Relaxed structures: NiSi

A uniaxial stress strained NiSi along [100]. Positive strain is tensile. The atoms and the rest of the lattice relaxed, so that the only stress is the imposed one.

NiSi (Pmmn), relaxed in TPSS (VASP):
{"group": "Pmmn", "origin": 2, "cell": {"a": 2.927, "b": 3.284, "c": 4.698}, "sites": [["Ni", "2a", 0.25, 0.25, 0.345], ["Si", "2a", 0.25, 0.25, 0.8441]]}

NiSi (Pmmn), -0.75% uniaxial strain along [100], relaxed in r2SCAN (VASP):
{"group": "Pmmn", "origin": 2, "cell": {"a": 2.927, "b": 3.298, "c": 4.675}, "sites": [["Ni", "2a", 0.25, 0.25, 0.343], ["Si", "2a", 0.25, 0.25, 0.843]]}

NiSi (Pmmn), -0.75% uniaxial strain along [100], relaxed in PBEsol (VASP):
{"group": "Pmmn", "origin": 2, "cell": {"a": 2.923, "b": 3.296, "c": 4.681}, "sites": [["Ni", "2a", 0.25, 0.25, 0.3431], ["Si", "2a", 0.25, 0.25, 0.842]]}

NiSi (Pmmn), -0.75% uniaxial strain along [100], relaxed in TPSS (VASP):
{"group": "Pmmn", "origin": 2, "cell": {"a": 2.905, "b": 3.301, "c": 4.7}, "sites": [["Ni", "2a", 0.25, 0.25, 0.3449], ["Si", "2a", 0.25, 0.25, 0.8439]]}

NiSi (Pmmn), -0.75% uniaxial strain along [100], relaxed in LDA (CP2K):
{"group": "Pmmn", "origin": 2, "cell": {"a": 2.899, "b": 3.265, "c": 4.624}, "sites": [["Ni", "2a", 0.25, 0.25, 0.3437], ["Si", "2a", 0.25, 0.25, 0.8408]]}

NiSi (Pmmn), -1.5% uniaxial strain along [100], relaxed in r2SCAN (VASP):
{"group": "Pmmn", "origin": 2, "cell": {"a": 2.905, "b": 3.313, "c": 4.679}, "sites": [["Ni", "2a", 0.25, 0.25, 0.3428], ["Si", "2a", 0.25, 0.25, 0.8428]]}

NiSi (Pmmn), -1.5% uniaxial strain along [100], relaxed in PBEsol (VASP):
{"group": "Pmmn", "origin": 2, "cell": {"a": 2.901, "b": 3.312, "c": 4.685}, "sites": [["Ni", "2a", 0.25, 0.25, 0.3429], ["Si", "2a", 0.25, 0.25, 0.8417]]}

NiSi (Pmmn), -1.5% uniaxial strain along [100], relaxed in TPSS (VASP):
{"group": "Pmmn", "origin": 2, "cell": {"a": 2.883, "b": 3.318, "c": 4.704}, "sites": [["Ni", "2a", 0.25, 0.25, 0.3447], ["Si", "2a", 0.25, 0.25, 0.8436]]}

NiSi (Pmmn), -1.5% uniaxial strain along [100], relaxed in LDA (CP2K):
{"group": "Pmmn", "origin": 2, "cell": {"a": 2.877, "b": 3.28, "c": 4.628}, "sites": [["Ni", "2a", 0.25, 0.25, 0.3435], ["Si", "2a", 0.25, 0.25, 0.8405]]}

NiSi (Pmmn), -2.25% uniaxial strain along [100], relaxed in r2SCAN (VASP):
{"group": "Pmmn", "origin": 2, "cell": {"a": 2.883, "b": 3.328, "c": 4.683}, "sites": [["Ni", "2a", 0.25, 0.25, 0.3427], ["Si", "2a", 0.25, 0.25, 0.8426]]}

NiSi (Pmmn), -2.25% uniaxial strain along [100], relaxed in PBEsol (VASP):
{"group": "Pmmn", "origin": 2, "cell": {"a": 2.879, "b": 3.329, "c": 4.69}, "sites": [["Ni", "2a", 0.25, 0.25, 0.3427], ["Si", "2a", 0.25, 0.25, 0.8415]]}

NiSi (Pmmn), -2.25% uniaxial strain along [100], relaxed in LDA (GPAW):
{"group": "Pmmn", "origin": 2, "cell": {"a": 2.871, "b": 3.299, "c": 4.647}, "sites": [["Ni", "2a", 0.25, 0.25, 0.3425], ["Si", "2a", 0.25, 0.25, 0.8402]]}

NiSi (Pmmn), -2.25% uniaxial strain along [100], relaxed in TPSS (VASP):
{"group": "Pmmn", "origin": 2, "cell": {"a": 2.861, "b": 3.335, "c": 4.707}, "sites": [["Ni", "2a", 0.25, 0.25, 0.3445], ["Si", "2a", 0.25, 0.25, 0.8434]]}

NiSi (Pmmn), -2.25% uniaxial strain along [100], other dimensions held, relaxed in r2SCAN (VASP):
{"group": "Pmmn", "origin": 2, "cell": {"a": 2.883, "b": 3.283, "c": 4.67}, "sites": [["Ni", "2a", 0.25, 0.25, 0.3434], ["Si", "2a", 0.25, 0.25, 0.8434]]}

NiSi (Pmmn), -2.25% uniaxial strain along [100], other dimensions held, relaxed in PBEsol (VASP):
{"group": "Pmmn", "origin": 2, "cell": {"a": 2.879, "b": 3.281, "c": 4.678}, "sites": [["Ni", "2a", 0.25, 0.25, 0.3434], ["Si", "2a", 0.25, 0.25, 0.8423]]}

NiSi (Pmmn), -2.25% uniaxial strain along [100], other dimensions held, relaxed in TPSS (VASP):
{"group": "Pmmn", "origin": 2, "cell": {"a": 2.861, "b": 3.284, "c": 4.698}, "sites": [["Ni", "2a", 0.25, 0.25, 0.3453], ["Si", "2a", 0.25, 0.25, 0.8442]]}

NiSi (Pmmn), -2.25% uniaxial strain along [100], other dimensions held, relaxed in LDA (CP2K):
{"group": "Pmmn", "origin": 2, "cell": {"a": 2.855, "b": 3.25, "c": 4.62}, "sites": [["Ni", "2a", 0.25, 0.25, 0.344], ["Si", "2a", 0.25, 0.25, 0.8412]]}
